Relaxed structures from a DFT study of Cu on Si's site in Si (Fd-3m)

They can include metastable forms and reference structures, such as a clean host or a free molecule. Learned potentials proposed many of the starting structures, and made any amorphous part.

A periodic cell (CuSi127, charge -1), relaxed in r2SCAN:
128
Lattice="10.8887 -10.8887 0 10.8887 0 10.8887 0 -10.8887 10.8887" pbc="T T T"
Si 10.213 -8.942 1.983
Si 7.493 -6.138 2.031
Si 4.77 -3.4 2.036
Si 2.042 -0.605 2.04
Si 11.616 -12.899 3.396
Si 8.847 -10.199 3.405
Si 6.13 -7.486 3.403
Si 3.407 -4.753 3.404
Si 10.22 -6.147 4.749
Si 10.215 -11.571 4.753
Si 7.484 -8.851 4.767
Si 12.937 -8.859 4.753
Si 4.765 -6.121 4.76
Si 2.037 -3.399 4.767
Si 7.496 -3.411 4.761
Si 4.786 -0.683 4.783
Si 11.577 -15.655 6.126
Si 8.854 -12.928 6.123
Si 14.298 -12.935 6.128
Si 6.127 -10.21 6.123
Si 11.571 -10.21 6.122
Si 3.407 -7.485 6.124
Si 8.852 -7.489 6.123
Si 6.13 -4.766 6.127
Si 10.209 -14.297 7.486
Si 7.487 -11.571 7.485
Si 12.933 -11.571 7.486
Si 4.772 -8.85 7.477
Si 10.213 -8.848 7.488
Si 15.648 -8.841 7.481
Si 2.033 -6.136 7.485
Si 7.496 -6.121 7.489
Si 12.933 -6.116 7.49
Si 4.765 -3.409 7.491
Si 10.222 -3.38 7.497
Si 7.475 -0.676 7.47
Si 14.292 -15.668 8.847
Si 11.572 -12.935 8.847
Si 17.02 -12.93 8.845
Si 3.41 -10.201 8.839
Si 8.848 -10.208 8.849
Si 14.293 -10.207 8.846
Si 6.126 -7.487 8.845
Si 8.856 -4.747 8.849
Si 11.583 -18.403 8.852
Si 8.852 -15.662 8.85
Si 6.125 -12.928 8.853
Si 11.57 -7.479 8.85
Si 10.207 -17.04 10.205
Si 7.487 -14.297 10.208
Si 12.93 -14.303 10.207
Si 4.753 -11.572 10.213
Si 10.211 -11.572 10.209
Si 15.656 -11.569 10.206
Si 1.989 -8.937 10.197
Si 7.485 -8.847 10.21
Si 12.933 -8.844 10.209
Si 18.365 -8.834 10.196
Si 4.75 -6.148 10.214
Si 10.213 -6.112 10.213
Si 15.645 -6.11 10.208
Si 7.505 -3.38 10.216
Si 12.931 -3.358 10.224
Si 10.216 -0.535 10.207
Si 14.251 -18.437 11.548
Cu 11.61 -21.137 11.587
Si 8.86 -18.408 11.581
Si 6.13 -15.656 11.575
Si 11.566 -15.67 11.563
Si 17.014 -15.652 11.561
Si 3.396 -12.9 11.614
Si 8.848 -12.934 11.57
Si 14.293 -12.935 11.563
Si 19.777 -12.867 11.552
Si 6.121 -10.21 11.568
Si 11.569 -10.206 11.569
Si 17.018 -10.204 11.563
Si 8.847 -7.478 11.567
Si 14.291 -7.478 11.571
Si 11.572 -4.739 11.569
Si 12.919 -17.05 12.917
Si 10.209 -14.303 12.925
Si 15.648 -14.3 12.928
Si 7.484 -11.572 12.929
Si 12.932 -11.572 12.926
Si 18.378 -11.563 12.931
Si 4.752 -8.859 12.933
Si 10.207 -8.841 12.93
Si 15.656 -8.845 12.926
Si 7.489 -6.113 12.93
Si 12.931 -6.11 12.927
Si 10.227 -3.357 12.927
Si 14.318 -21.13 14.317
Si 11.552 -18.438 14.251
Si 17.009 -18.373 14.28
Si 8.852 -15.669 14.288
Si 14.279 -15.673 14.278
Si 19.747 -15.625 14.276
Si 6.131 -12.937 14.297
Si 11.565 -12.932 14.285
Si 17.011 -12.93 14.283
Si 8.845 -10.208 14.287
Si 14.291 -10.203 14.286
Si 11.572 -7.477 14.286
Si 15.651 -17.013 15.648
Si 12.928 -14.298 15.642
Si 18.375 -14.285 15.649
Si 10.206 -11.569 15.649
Si 15.652 -11.567 15.648
Si 7.483 -8.842 15.643
Si 12.93 -8.843 15.65
Si 10.208 -6.109 15.641
Si 17.016 -21.091 17.014
Si 14.283 -18.372 17.008
Si 19.733 -18.362 16.997
Si 11.568 -15.654 17.011
Si 17.01 -15.647 17.011
Si 8.849 -12.932 17.015
Si 14.286 -12.93 17.005
Si 11.566 -10.204 17.009
Si 18.372 -17.01 18.369
Si 15.649 -14.283 18.374
Si 12.933 -11.563 18.37
Si 10.198 -8.834 18.358
Si 19.709 -21.087 19.705
Si 17.001 -18.362 19.732
Si 14.279 -15.627 19.745
Si 11.557 -12.869 19.77

A periodic cell (CuSi127, charge -2, atomic moments summing to 0.5 μB), relaxed in r2SCAN:
128
Lattice="10.8887 -10.8887 0 10.8887 0 10.8887 0 -10.8887 10.8887" pbc="T T T"
Si 10.274 -8.913 1.946
Si 7.496 -6.135 2.025
Si 4.765 -3.404 2.031
Si 1.99 -0.629 2.012
Si 11.614 -12.919 3.394
Si 8.885 -10.189 3.365
Si 6.138 -7.489 3.4
Si 3.408 -4.76 3.407
Si 10.217 -11.572 4.742
Si 7.504 -8.863 4.749
Si 12.933 -8.856 4.742
Si 10.225 -6.143 4.75
Si 4.767 -6.132 4.76
Si 2.032 -3.404 4.766
Si 7.494 -3.406 4.76
Si 4.767 -0.67 4.766
Si 11.578 -15.654 6.124
Si 8.853 -12.92 6.119
Si 14.297 -12.935 6.12
Si 6.127 -10.202 6.12
Si 11.57 -10.209 6.115
Si 3.405 -7.487 6.13
Si 8.85 -7.488 6.115
Si 6.128 -4.766 6.122
Si 10.207 -14.292 7.481
Si 7.481 -11.569 7.486
Si 12.932 -11.57 7.481
Si 4.758 -8.86 7.492
Si 10.21 -8.849 7.481
Si 15.653 -8.845 7.482
Si 2.03 -6.126 7.483
Si 7.49 -6.129 7.483
Si 12.931 -6.12 7.486
Si 4.765 -3.403 7.489
Si 10.221 -3.397 7.492
Si 7.487 -0.668 7.483
Si 14.295 -15.663 8.843
Si 11.573 -12.933 8.846
Si 17.024 -12.933 8.843
Si 8.844 -10.204 8.847
Si 14.294 -10.211 8.846
Si 6.119 -7.485 8.842
Si 11.566 -7.482 8.847
Si 8.846 -4.757 8.842
Si 11.598 -18.386 8.853
Si 8.85 -15.653 8.851
Si 6.108 -12.915 8.858
Si 3.365 -10.172 8.877
Si 10.21 -17.029 10.2
Si 7.479 -14.289 10.205
Si 12.932 -14.3 10.207
Si 4.728 -11.563 10.219
Si 10.207 -11.571 10.206
Si 15.661 -11.57 10.207
Si 7.477 -8.847 10.21
Si 12.932 -8.845 10.206
Si 18.391 -8.849 10.201
Si 4.762 -6.131 10.217
Si 10.209 -6.115 10.21
Si 15.651 -6.118 10.205
Si 7.493 -3.4 10.217
Si 12.924 -3.367 10.218
Si 1.96 -8.877 10.259
Si 10.239 -0.599 10.259
Si 14.268 -18.396 11.534
Si 19.757 -12.907 11.534
Cu 11.606 -21.134 11.558
Si 8.871 -18.398 11.586
Si 6.129 -15.656 11.577
Si 11.57 -15.667 11.566
Si 17.013 -15.652 11.559
Si 3.383 -12.911 11.619
Si 8.845 -12.931 11.571
Si 14.296 -12.934 11.566
Si 6.109 -10.206 11.569
Si 11.569 -10.208 11.569
Si 17.028 -10.209 11.567
Si 8.843 -7.481 11.566
Si 14.293 -7.483 11.571
Si 11.567 -4.747 11.57
Si 12.934 -17.034 12.925
Si 10.211 -14.299 12.927
Si 15.657 -14.296 12.932
Si 7.478 -11.568 12.929
Si 12.933 -11.572 12.929
Si 18.396 -11.572 12.925
Si 4.734 -8.853 12.928
Si 10.205 -8.844 12.929
Si 15.66 -8.85 12.927
Si 7.481 -6.12 12.931
Si 12.929 -6.116 12.929
Si 10.214 -3.372 12.929
Si 14.281 -21.141 14.282
Si 11.55 -18.413 14.253
Si 17.001 -18.381 14.28
Si 8.851 -15.666 14.288
Si 14.286 -15.658 14.284
Si 19.742 -15.64 14.28
Si 6.122 -12.935 14.295
Si 11.568 -12.933 14.291
Si 17.02 -12.924 14.284
Si 8.844 -10.209 14.291
Si 14.295 -10.207 14.291
Si 11.57 -7.482 14.291
Si 15.65 -17.015 15.652
Si 12.934 -14.293 15.655
Si 18.376 -14.288 15.653
Si 10.209 -11.568 15.655
Si 15.655 -11.572 15.655
Si 7.479 -8.843 15.651
Si 12.93 -8.848 15.655
Si 10.205 -6.117 15.651
Si 17.015 -21.104 17.013
Si 14.281 -18.381 17.007
Si 19.739 -18.378 17.013
Si 11.564 -15.654 17.008
Si 17.01 -15.649 17.014
Si 8.848 -12.932 17.018
Si 14.281 -12.919 17.022
Si 11.567 -10.206 17.022
Si 18.374 -17.013 18.374
Si 15.648 -14.286 18.378
Si 12.924 -11.563 18.397
Si 10.206 -8.845 18.387
Si 19.747 -21.126 19.741
Si 17.015 -18.377 19.74
Si 14.277 -15.636 19.746
Si 11.533 -12.893 19.766

A periodic cell (CuSi53, charge +1), relaxed in HSE06:
54
Lattice="8.1665 -8.1665 0 8.1665 0 8.1665 0 -8.1665 8.1665" pbc="T T T"
Si 7.459 -6.112 2.03
Si 2.069 -0.693 2.029
Si 4.774 -3.392 2.067
Si 8.834 -10.195 3.372
Si 6.127 -7.499 3.378
Si 3.406 -4.758 3.405
Si 7.498 -8.834 4.747
Si 10.213 -6.121 4.748
Si 4.779 -6.108 4.759
Si 2.056 -3.391 4.763
Si 7.485 -3.392 4.769
Si 4.769 -0.681 4.766
Si 6.145 -10.191 6.118
Si 11.568 -10.193 6.124
Si 8.855 -7.478 6.114
Si 6.14 -4.763 6.124
Si 8.893 -12.931 6.176
Si 3.414 -7.435 6.169
Si 7.521 -11.536 7.476
Si 4.803 -8.813 7.473
Si 10.21 -8.832 7.48
Si 7.502 -6.12 7.48
Si 12.907 -6.133 7.479
Si 4.769 -3.397 7.46
Si 10.198 -3.419 7.482
Si 2.143 -6.044 7.61
Si 7.389 -0.757 7.633
Cu 8.859 -15.639 8.68
Si 6.129 -12.916 8.772
Si 3.421 -10.199 8.771
Si 11.64 -12.861 8.885
Si 14.223 -10.274 8.901
Si 8.863 -10.185 8.864
Si 6.15 -7.47 8.863
Si 11.56 -7.484 8.864
Si 8.849 -4.77 8.865
Si 10.236 -11.528 10.218
Si 12.897 -8.857 10.226
Si 7.51 -8.824 10.221
Si 4.809 -6.095 10.219
Si 10.205 -6.127 10.224
Si 7.477 -3.43 10.225
Si 11.578 -15.619 11.537
Si 8.88 -12.931 11.532
Si 14.319 -12.943 11.633
Si 6.142 -10.191 11.57
Si 11.553 -10.183 11.633
Si 8.856 -7.477 11.613
Si 12.939 -11.56 12.945
Si 10.206 -8.811 13
Si 7.517 -6.131 13
Si 14.306 -15.666 14.342
Si 11.565 -12.93 14.283
Si 8.838 -10.18 14.348

A periodic cell (CuSi53, net moment 1 μB), relaxed in HSE06:
54
Lattice="8.1665 -8.1665 0 8.1665 0 8.1665 0 -8.1665 8.1665" pbc="T T T"
Si 7.527 -6.181 2.064
Si 4.773 -3.393 2.051
Si 1.999 -0.625 2.065
Si 8.838 -10.194 3.398
Si 6.129 -7.496 3.404
Si 3.408 -4.757 3.402
Si 7.49 -8.843 4.777
Si 4.776 -6.111 4.762
Si 10.221 -6.112 4.778
Si 2.053 -3.392 4.763
Si 7.49 -3.394 4.767
Si 4.769 -0.677 4.766
Si 8.897 -12.931 6.149
Si 6.133 -10.202 6.142
Si 11.576 -10.201 6.128
Si 8.854 -7.478 6.132
Si 3.409 -7.434 6.144
Si 6.133 -4.755 6.128
Si 7.521 -11.558 7.482
Si 4.779 -8.811 7.48
Si 10.217 -8.839 7.487
Si 7.495 -6.115 7.487
Si 12.93 -6.136 7.484
Si 4.772 -3.394 7.484
Si 10.196 -3.398 7.486
Si 2.08 -6.101 7.571
Si 7.457 -0.693 7.586
Cu 8.861 -15.638 8.739
Si 6.167 -12.956 8.807
Si 11.604 -12.897 8.843
Si 3.38 -10.162 8.807
Si 8.862 -10.195 8.863
Si 14.266 -10.23 8.856
Si 6.139 -7.47 8.862
Si 11.57 -7.484 8.863
Si 8.849 -4.761 8.863
Si 10.234 -11.552 10.21
Si 12.924 -8.854 10.216
Si 7.504 -8.829 10.215
Si 4.784 -6.097 10.211
Si 10.208 -6.124 10.217
Si 7.48 -3.405 10.215
Si 11.575 -15.623 11.561
Si 8.875 -12.934 11.556
Si 14.309 -12.931 11.603
Si 6.138 -10.195 11.569
Si 11.566 -10.193 11.603
Si 8.855 -7.477 11.599
Si 12.941 -11.559 12.942
Si 10.215 -8.824 12.971
Si 7.507 -6.119 12.971
Si 14.308 -15.669 14.314
Si 11.58 -12.917 14.304
Si 8.833 -10.183 14.319

A periodic cell (CuSi53, charge -1), relaxed in HSE06:
54
Lattice="8.1665 -8.1665 0 8.1665 0 8.1665 0 -8.1665 8.1665" pbc="T T T"
Si 4.763 -3.404 2.018
Si 7.604 -6.254 2.117
Si 1.929 -0.544 2.115
Si 8.832 -10.195 3.411
Si 6.126 -7.504 3.42
Si 3.401 -4.762 3.388
Si 4.763 -6.123 4.75
Si 2.04 -3.401 4.75
Si 7.484 -3.405 4.747
Si 4.761 -0.684 4.748
Si 7.473 -8.861 4.798
Si 10.228 -6.106 4.804
Si 8.89 -12.949 6.113
Si 11.576 -10.218 6.119
Si 8.847 -7.484 6.139
Si 3.39 -7.446 6.108
Si 6.116 -4.757 6.117
Si 6.112 -10.224 6.159
Si 7.515 -11.596 7.475
Si 10.216 -8.854 7.481
Si 4.742 -8.82 7.473
Si 2.013 -6.169 7.516
Si 12.956 -6.151 7.473
Si 7.48 -6.114 7.483
Si 4.764 -3.404 7.497
Si 10.182 -3.373 7.475
Si 7.513 -0.638 7.508
Cu 8.841 -15.653 8.766
Si 6.209 -13.017 8.837
Si 11.556 -12.946 8.791
Si 8.853 -10.217 8.849
Si 14.304 -10.19 8.787
Si 3.32 -10.12 8.838
Si 6.119 -7.481 8.848
Si 11.579 -7.492 8.848
Si 8.842 -4.752 8.85
Si 10.224 -11.588 10.19
Si 12.949 -8.86 10.191
Si 7.49 -8.844 10.195
Si 4.753 -6.106 10.19
Si 10.206 -6.127 10.193
Si 7.473 -3.377 10.188
Si 11.571 -15.626 11.586
Si 8.869 -12.941 11.581
Si 14.295 -12.924 11.56
Si 6.123 -10.211 11.552
Si 11.571 -10.209 11.559
Si 8.848 -7.486 11.568
Si 12.934 -11.565 12.925
Si 10.211 -8.848 12.927
Si 7.486 -6.122 12.926
Si 14.3 -15.692 14.268
Si 11.589 -12.908 14.327
Si 8.806 -10.193 14.273

A periodic cell (CuSi53, charge -2, net moment 1 μB), relaxed in HSE06:
54
Lattice="8.1665 -8.1665 0 8.1665 0 8.1665 0 -8.1665 8.1665" pbc="T T T"
Si 7.57 -6.209 2.041
Si 4.763 -3.404 2.024
Si 1.965 -0.59 2.043
Si 8.87 -10.192 3.4
Si 6.137 -7.465 3.4
Si 3.404 -4.763 3.409
Si 7.482 -8.85 4.757
Si 4.76 -6.138 4.763
Si 10.218 -6.115 4.76
Si 2.028 -3.407 4.762
Si 7.496 -3.402 4.76
Si 4.766 -0.671 4.76
Si 8.889 -12.953 6.135
Si 6.123 -10.211 6.133
Si 11.577 -10.22 6.125
Si 8.849 -7.484 6.124
Si 3.382 -7.445 6.133
Si 6.112 -4.755 6.126
Si 7.496 -11.59 7.472
Si 4.744 -8.837 7.472
Si 10.213 -8.85 7.481
Si 1.98 -6.192 7.535
Si 7.483 -6.12 7.48
Si 12.954 -6.131 7.47
Si 4.762 -3.403 7.51
Si 10.201 -3.376 7.472
Si 7.541 -0.616 7.524
Cu 8.844 -15.659 8.821
Si 11.543 -12.958 8.79
Si 8.849 -10.219 8.848
Si 14.318 -10.18 8.787
Si 6.115 -7.484 8.848
Si 11.581 -7.484 8.847
Si 8.847 -4.75 8.846
Si 6.169 -12.974 8.866
Si 3.361 -10.162 8.867
Si 10.217 -11.594 10.193
Si 7.486 -8.847 10.2
Si 12.96 -8.849 10.191
Si 4.74 -6.116 10.194
Si 10.208 -6.123 10.199
Si 7.484 -3.37 10.192
Si 11.562 -15.668 11.57
Si 8.831 -12.942 11.567
Si 14.298 -12.929 11.551
Si 6.122 -10.211 11.572
Si 11.569 -10.202 11.552
Si 8.847 -7.485 11.575
Si 12.934 -11.566 12.912
Si 10.213 -8.849 12.934
Si 7.483 -6.119 12.934
Si 14.307 -15.692 14.292
Si 11.577 -12.92 14.301
Si 8.805 -10.189 14.295

A periodic cell (CuSi53, charge -3), relaxed in HSE06:
54
Lattice="8.1665 -8.1665 0 8.1665 0 8.1665 0 -8.1665 8.1665" pbc="T T T"
Si 7.542 -6.171 1.956
Si 4.765 -3.404 2.036
Si 2 -0.631 1.959
Si 8.911 -10.185 3.375
Si 6.152 -7.42 3.374
Si 3.404 -4.761 3.429
Si 7.496 -8.837 4.71
Si 10.205 -6.128 4.714
Si 4.754 -6.155 4.773
Si 2.013 -3.41 4.775
Si 7.51 -3.396 4.773
Si 4.77 -0.655 4.773
Si 6.138 -10.194 6.106
Si 11.581 -10.222 6.13
Si 8.847 -7.482 6.109
Si 6.108 -4.753 6.128
Si 8.891 -12.96 6.159
Si 3.371 -7.441 6.161
Si 7.479 -11.585 7.47
Si 4.745 -8.855 7.47
Si 10.21 -8.846 7.477
Si 7.484 -6.121 7.478
Si 12.952 -6.114 7.469
Si 4.762 -3.405 7.527
Si 10.219 -3.382 7.469
Si 1.937 -6.227 7.572
Si 7.583 -0.583 7.557
Si 11.526 -12.972 8.791
Si 8.842 -10.217 8.845
Si 14.332 -10.165 8.785
Si 6.114 -7.492 8.845
Si 11.582 -7.479 8.843
Si 8.853 -4.751 8.844
Cu 8.845 -15.662 8.893
Si 6.133 -12.935 8.89
Si 3.4 -10.204 8.89
Si 10.203 -11.598 10.197
Si 7.483 -8.849 10.21
Si 12.968 -8.835 10.194
Si 4.733 -6.129 10.195
Si 10.212 -6.121 10.207
Si 7.494 -3.365 10.192
Si 11.55 -15.711 11.545
Si 8.789 -12.949 11.546
Si 14.299 -12.932 11.543
Si 11.567 -10.197 11.543
Si 6.121 -10.211 11.593
Si 8.848 -7.484 11.585
Si 12.934 -11.564 12.905
Si 10.216 -8.852 12.945
Si 7.479 -6.115 12.944
Si 14.318 -15.695 14.321
Si 11.563 -12.937 14.273
Si 8.804 -10.182 14.32

A periodic cell (CuSi53, charge -1, net moment 2 μB), relaxed in HSE06:
54
Lattice="8.1665 -8.1665 0 8.1665 0 8.1665 0 -8.1665 8.1665" pbc="T T T"
Si 7.5 -6.16 1.993
Si 4.765 -3.4 2.039
Si 2.012 -0.66 1.992
Si 8.858 -10.199 3.376
Si 6.129 -7.475 3.378
Si 3.404 -4.762 3.408
Si 7.489 -8.842 4.733
Si 10.206 -6.127 4.734
Si 4.766 -6.131 4.757
Si 2.034 -3.401 4.757
Si 7.494 -3.402 4.76
Si 4.763 -0.672 4.759
Si 6.132 -10.201 6.111
Si 11.571 -10.21 6.12
Si 8.848 -7.486 6.112
Si 6.122 -4.761 6.12
Si 8.89 -12.94 6.155
Si 3.397 -7.443 6.152
Si 7.496 -11.564 7.468
Si 4.77 -8.837 7.467
Si 10.208 -8.845 7.475
Si 7.488 -6.125 7.474
Si 12.924 -6.129 7.47
Si 4.764 -3.401 7.482
Si 10.203 -3.408 7.47
Si 2.048 -6.126 7.566
Si 7.479 -0.68 7.583
Cu 8.854 -15.643 8.786
Si 6.129 -12.933 8.826
Si 11.585 -12.915 8.828
Si 3.4 -10.202 8.824
Si 8.849 -10.206 8.85
Si 14.272 -10.227 8.838
Si 6.128 -7.484 8.85
Si 11.566 -7.486 8.85
Si 8.846 -4.767 8.849
Si 10.221 -11.566 10.199
Si 12.925 -8.855 10.202
Si 7.492 -8.841 10.208
Si 4.767 -6.112 10.199
Si 10.205 -6.127 10.21
Si 7.478 -3.407 10.203
Si 11.559 -15.66 11.538
Si 8.839 -12.943 11.536
Si 14.304 -12.943 11.585
Si 6.127 -10.206 11.574
Si 11.556 -10.196 11.585
Si 8.847 -7.485 11.592
Si 12.932 -11.568 12.919
Si 10.207 -8.835 12.965
Si 7.497 -6.126 12.965
Si 14.305 -15.68 14.323
Si 11.564 -12.935 14.276
Si 8.82 -10.191 14.325

A periodic cell (CuSi53, charge +1), relaxed in DD-RSH-CAM:
54
Lattice="8.1665 -8.1665 0 8.1665 0 8.1665 0 -8.1665 8.1665" pbc="T T T"
Si 7.441 -6.089 2.053
Si 4.774 -3.392 2.065
Si 2.091 -0.712 2.052
Si 8.833 -10.2 3.376
Si 6.124 -7.5 3.381
Si 3.407 -4.758 3.405
Si 7.5 -8.832 4.746
Si 10.212 -6.122 4.747
Si 4.776 -6.11 4.761
Si 2.055 -3.394 4.765
Si 7.486 -3.39 4.769
Si 4.771 -0.68 4.766
Si 6.147 -10.19 6.116
Si 11.57 -10.194 6.122
Si 8.855 -7.477 6.115
Si 6.139 -4.761 6.122
Si 8.894 -12.932 6.176
Si 3.413 -7.433 6.169
Si 7.521 -11.534 7.474
Si 4.804 -8.812 7.47
Si 10.211 -8.833 7.478
Si 7.501 -6.119 7.478
Si 12.908 -6.134 7.477
Si 4.768 -3.398 7.461
Si 10.197 -3.419 7.48
Si 2.143 -6.042 7.599
Si 7.381 -0.767 7.612
Cu 8.854 -15.644 8.699
Si 6.128 -12.913 8.77
Si 3.423 -10.201 8.769
Si 11.636 -12.864 8.883
Si 14.225 -10.272 8.899
Si 8.863 -10.184 8.863
Si 6.151 -7.469 8.863
Si 11.559 -7.483 8.863
Si 8.849 -4.771 8.864
Si 10.238 -11.526 10.217
Si 12.897 -8.856 10.224
Si 7.51 -8.824 10.22
Si 4.81 -6.094 10.217
Si 10.205 -6.126 10.224
Si 7.477 -3.431 10.223
Si 11.582 -15.617 11.54
Si 8.882 -12.926 11.535
Si 14.32 -12.943 11.632
Si 6.142 -10.191 11.57
Si 11.554 -10.182 11.633
Si 8.856 -7.477 11.613
Si 12.939 -11.56 12.945
Si 10.206 -8.81 12.998
Si 7.518 -6.131 12.999
Si 14.306 -15.667 14.339
Si 11.565 -12.931 14.282
Si 8.837 -10.181 14.345

A periodic cell (CuSi53, net moment 1 μB), relaxed in DD-RSH-CAM:
54
Lattice="8.1665 -8.1665 0 8.1665 0 8.1665 0 -8.1665 8.1665" pbc="T T T"
Si 4.772 -3.393 2.046
Si 7.502 -6.159 2.097
Si 2.023 -0.648 2.097
Si 8.838 -10.199 3.406
Si 6.123 -7.498 3.412
Si 3.41 -4.755 3.403
Si 7.489 -8.844 4.777
Si 4.773 -6.113 4.764
Si 10.222 -6.11 4.776
Si 2.051 -3.395 4.765
Si 7.493 -3.39 4.767
Si 4.774 -0.674 4.765
Si 8.902 -12.933 6.15
Si 6.133 -10.203 6.145
Si 11.579 -10.202 6.125
Si 8.855 -7.478 6.132
Si 3.408 -7.43 6.144
Si 6.131 -4.752 6.126
Si 7.522 -11.563 7.48
Si 4.775 -8.811 7.477
Si 10.218 -8.841 7.486
Si 2.082 -6.101 7.549
Si 7.494 -6.113 7.485
Si 12.935 -6.134 7.483
Si 4.771 -3.395 7.488
Si 10.198 -3.392 7.486
Si 7.448 -0.701 7.557
Cu 8.857 -15.641 8.752
Si 6.171 -12.958 8.813
Si 11.596 -12.906 8.832
Si 3.379 -10.157 8.812
Si 14.271 -10.224 8.847
Si 8.862 -10.199 8.863
Si 6.136 -7.47 8.862
Si 11.574 -7.484 8.862
Si 8.848 -4.755 8.863
Si 10.236 -11.559 10.206
Si 12.929 -8.856 10.213
Si 7.503 -8.83 10.213
Si 4.78 -6.095 10.207
Si 10.211 -6.12 10.213
Si 7.478 -3.397 10.213
Si 11.58 -15.621 11.568
Si 8.876 -12.929 11.561
Si 14.312 -12.932 11.6
Si 6.137 -10.197 11.567
Si 11.563 -10.192 11.6
Si 8.856 -7.476 11.595
Si 12.94 -11.559 12.939
Si 10.215 -8.822 12.969
Si 7.508 -6.119 12.97
Si 14.307 -15.669 14.312
Si 11.578 -12.917 14.309
Si 8.832 -10.183 14.318

A periodic cell (CuSi53, charge -1), relaxed in DD-RSH-CAM:
54
Lattice="8.1665 -8.1665 0 8.1665 0 8.1665 0 -8.1665 8.1665" pbc="T T T"
Si 4.763 -3.404 2.02
Si 7.592 -6.241 2.124
Si 1.941 -0.556 2.122
Si 8.831 -10.197 3.411
Si 6.124 -7.505 3.421
Si 3.4 -4.763 3.388
Si 7.483 -3.405 4.748
Si 4.761 -0.685 4.748
Si 7.472 -8.862 4.798
Si 4.763 -6.123 4.75
Si 10.229 -6.105 4.805
Si 2.041 -3.402 4.75
Si 8.892 -12.949 6.113
Si 11.577 -10.219 6.119
Si 8.847 -7.484 6.138
Si 3.39 -7.443 6.107
Si 6.115 -4.756 6.118
Si 6.111 -10.225 6.159
Si 7.516 -11.596 7.474
Si 10.216 -8.854 7.48
Si 4.742 -8.819 7.471
Si 2.011 -6.171 7.514
Si 12.956 -6.151 7.471
Si 7.48 -6.114 7.482
Si 4.764 -3.404 7.5
Si 10.181 -3.372 7.474
Si 7.514 -0.637 7.505
Cu 8.84 -15.653 8.78
Si 6.206 -13.013 8.835
Si 11.555 -12.948 8.786
Si 8.854 -10.217 8.849
Si 14.306 -10.188 8.782
Si 3.323 -10.123 8.836
Si 6.118 -7.48 8.848
Si 11.579 -7.492 8.848
Si 8.842 -4.751 8.849
Si 10.226 -11.588 10.188
Si 12.95 -8.862 10.188
Si 7.491 -8.843 10.194
Si 4.752 -6.104 10.188
Si 10.205 -6.128 10.192
Si 7.471 -3.376 10.186
Si 11.573 -15.624 11.587
Si 8.871 -12.938 11.582
Si 14.296 -12.924 11.559
Si 6.123 -10.21 11.551
Si 11.57 -10.208 11.559
Si 8.848 -7.486 11.57
Si 12.934 -11.565 12.924
Si 10.211 -8.848 12.928
Si 7.486 -6.121 12.928
Si 14.3 -15.695 14.266
Si 11.59 -12.907 14.327
Si 8.803 -10.194 14.272

A periodic cell (CuSi53, charge -2, net moment 1 μB), relaxed in DD-RSH-CAM:
54
Lattice="8.1665 -8.1665 0 8.1665 0 8.1665 0 -8.1665 8.1665" pbc="T T T"
Si 7.558 -6.196 2.047
Si 4.763 -3.404 2.027
Si 1.978 -0.603 2.049
Si 8.87 -10.195 3.401
Si 6.134 -7.465 3.402
Si 3.403 -4.764 3.41
Si 7.483 -8.85 4.756
Si 4.759 -6.138 4.764
Si 10.218 -6.115 4.76
Si 2.028 -3.408 4.763
Si 7.496 -3.401 4.761
Si 4.766 -0.671 4.761
Si 8.891 -12.953 6.135
Si 6.123 -10.211 6.132
Si 11.578 -10.221 6.125
Si 8.849 -7.484 6.124
Si 3.382 -7.444 6.133
Si 6.112 -4.754 6.126
Si 7.497 -11.589 7.47
Si 4.745 -8.836 7.47
Si 10.214 -8.85 7.48
Si 1.979 -6.193 7.533
Si 7.483 -6.12 7.479
Si 12.953 -6.132 7.468
Si 4.762 -3.403 7.512
Si 10.199 -3.377 7.47
Si 7.542 -0.616 7.52
Cu 8.843 -15.66 8.834
Si 11.541 -12.959 8.786
Si 8.849 -10.219 8.848
Si 14.32 -10.178 8.783
Si 6.114 -7.483 8.848
Si 11.581 -7.485 8.847
Si 8.846 -4.75 8.847
Si 6.165 -12.969 8.862
Si 3.366 -10.167 8.863
Si 10.218 -11.595 10.191
Si 12.961 -8.85 10.189
Si 7.487 -8.846 10.2
Si 4.739 -6.115 10.192
Si 10.208 -6.123 10.198
Si 7.483 -3.369 10.19
Si 14.299 -12.929 11.55
Si 11.564 -15.667 11.572
Si 8.832 -12.939 11.568
Si 6.123 -10.21 11.573
Si 11.569 -10.201 11.55
Si 8.847 -7.485 11.577
Si 12.934 -11.566 12.91
Si 10.214 -8.85 12.935
Si 7.483 -6.118 12.935
Si 14.307 -15.693 14.292
Si 11.577 -12.92 14.3
Si 8.804 -10.189 14.294

A periodic cell (CuSi53, charge -3), relaxed in DD-RSH-CAM:
54
Lattice="8.1665 -8.1665 0 8.1665 0 8.1665 0 -8.1665 8.1665" pbc="T T T"
Si 7.533 -6.16 1.96
Si 4.765 -3.405 2.038
Si 2.012 -0.643 1.964
Si 8.911 -10.186 3.377
Si 6.151 -7.418 3.375
Si 3.403 -4.762 3.431
Si 7.497 -8.836 4.709
Si 10.204 -6.129 4.714
Si 4.753 -6.156 4.775
Si 2.011 -3.411 4.777
Si 7.511 -3.396 4.774
Si 4.77 -0.654 4.774
Si 6.138 -10.193 6.104
Si 11.581 -10.223 6.13
Si 8.847 -7.483 6.11
Si 6.107 -4.753 6.128
Si 8.892 -12.96 6.16
Si 3.37 -7.439 6.162
Si 7.479 -11.584 7.468
Si 4.746 -8.854 7.467
Si 10.21 -8.846 7.477
Si 7.484 -6.121 7.478
Si 12.95 -6.114 7.468
Si 4.762 -3.405 7.527
Si 10.218 -3.384 7.467
Si 1.937 -6.226 7.57
Si 7.58 -0.585 7.552
Si 11.525 -12.972 8.788
Si 8.842 -10.217 8.845
Si 14.332 -10.165 8.783
Si 6.113 -7.491 8.845
Si 11.582 -7.479 8.844
Si 8.853 -4.751 8.845
Cu 8.845 -15.665 8.901
Si 6.129 -12.931 8.887
Si 3.405 -10.209 8.887
Si 10.204 -11.599 10.196
Si 7.484 -8.848 10.209
Si 12.97 -8.835 10.192
Si 4.732 -6.128 10.194
Si 10.211 -6.121 10.207
Si 7.494 -3.364 10.191
Si 11.552 -15.711 11.547
Si 8.789 -12.947 11.548
Si 14.3 -12.932 11.542
Si 11.567 -10.197 11.542
Si 6.122 -10.21 11.595
Si 8.848 -7.485 11.587
Si 12.934 -11.564 12.903
Si 10.218 -8.852 12.945
Si 7.479 -6.115 12.944
Si 14.317 -15.695 14.321
Si 11.563 -12.937 14.271
Si 8.804 -10.183 14.32
